Relaxed structures: Nb8Ni2SnSi

In Nb8Ni2SnSi, every Sn atom was replaced by Al, Ga or Sb. Each began in the structure of Nb8Ni2SnSi, and the atoms and the lattice relaxed within its symmetry.

Nb8Ni2SiSb (P422), relaxed in r2SCAN (VASP):
{"group": "P422", "cell": {"a": 6.292, "c": 5.09}, "sites": [["Nb", "8p", 0.1441, 0.3301, 0.7584], ["Ni", "1a", 0, 0, 0], ["Ni", "1b", 0, 0, 0.5], ["Sb", "1d", 0.5, 0.5, 0.5], ["Si", "1c", 0.5, 0.5, 0]]}

Nb8Ni2AlSi (P422), held on the lattice of Nb8Ni2SnSi, relaxed in PBEsol (VASP):
{"group": "P422", "cell": {"a": 6.25, "c": 5.05}, "sites": [["Al", "1d", 0.5, 0.5, 0.5], ["Nb", "8p", 0.1477, 0.3347, 0.753], ["Ni", "1a", 0, 0, 0], ["Ni", "1b", 0, 0, 0.5], ["Si", "1c", 0.5, 0.5, 0]]}
